Relaxed structures: LiBSiO4

One point defect at a time was put into LiBSiO4: Si vacancy; B-on-Si antisite; O interstitial. The perfect cell has 35 atoms. Its lattice was held, and the atoms relaxed.

A neutral Si vacancy in LiBSiO4 (I-4), 35-atom cell, spin-polarized, relaxed in PBEsol (VASP):
{"group": "I-4", "cell": {"a": 9.854, "c": 6.837}, "sites": [["B", "2d", 0, 0.5, 0.75], ["B", "8g", 0.1021, 0.2015, 0.2525], ["Li", "2b", 0, 0, 0.5], ["Li", "8g", 0.0962, 0.7013, 0.015], ["O", "8g", 0.0189, 0.3791, 0.6263], ["O", "8g", 0.0202, 0.817, 0.3715], ["O", "8g", 0.0826, 0.8603, 0.8545], ["O", "8g", 0.0838, 0.3251, 0.1345], ["O", "8g", 0.2174, 0.7741, 0.6242], ["Si", "8g", 0.0971, 0.6991, 0.4974]]}

A neutral B-on-Si antisite in LiBSiO4 (I-4), 35-atom cell, spin-polarized, relaxed in PBEsol (VASP):
{"group": "I-4", "cell": {"a": 9.854, "c": 6.837}, "sites": [["B", "2a", 0, 0, 0], ["B", "2d", 0, 0.5, 0.75], ["B", "8g", 0.0935, 0.1944, 0.2409], ["Li", "2b", 0, 0, 0.5], ["Li", "8g", 0.1026, 0.7073, 0.9988], ["O", "8g", 0.0198, 0.3783, 0.6276], ["O", "8g", 0.026, 0.8157, 0.3685], ["O", "8g", 0.0733, 0.8962, 0.8827], ["O", "8g", 0.0821, 0.3173, 0.1164], ["O", "8g", 0.2102, 0.7811, 0.6406], ["Si", "8g", 0.0996, 0.7004, 0.5046]]}

A neutral O interstitial in LiBSiO4 (I-4), 35-atom cell, relaxed in PBEsol (VASP):
36
Lattice="0 0 6.8373 -6.6102 2.2034 3.4187 -2.2034 -6.6102 -3.4187" pbc="T T T"
O -3.393 -5.894 -2.54
Si -4.382 -4.459 -0.011
Li -2.184 -2.245 -0.028
O -5.633 -3.845 0.842
O -3.17 -0.707 0.844
O -3.177 -5.132 0.876
B -6.642 -4.505 1.688
B -2.13 -4.425 1.652
B -2.188 -0.018 1.688
O -5.516 -1.925 1.942
O -2.816 -3.411 2.478
O -1.491 -1.022 2.52
O -2.877 0.953 2.538
O -7.336 -3.556 2.559
O -5.93 -0.682 2.728
Li -4.389 -4.427 3.323
Si -6.545 -2.323 3.315
Si -2.19 -6.553 3.406
Si -2.189 -2.219 3.397
Li -0.017 -0.015 3.385
Li -4.288 0.043 3.579
O -7.766 -1.589 4.176
O -5.41 -2.969 4.317
O -0.996 -2.854 4.345
O -3.413 -1.574 4.271
O -5.455 1.465 4.263
B -4.416 -2.263 5.121
O -5.098 -1.245 5.938
O -0.729 -1.059 5.875
O -3.716 1.097 5.89
O -8.06 -3.178 5.964
O -3.71 -3.236 5.973
Si -4.403 -0.06 6.823
Li -6.533 -2.198 6.953
O -5.601 0.695 7.66
B -6.649 0.162 8.504
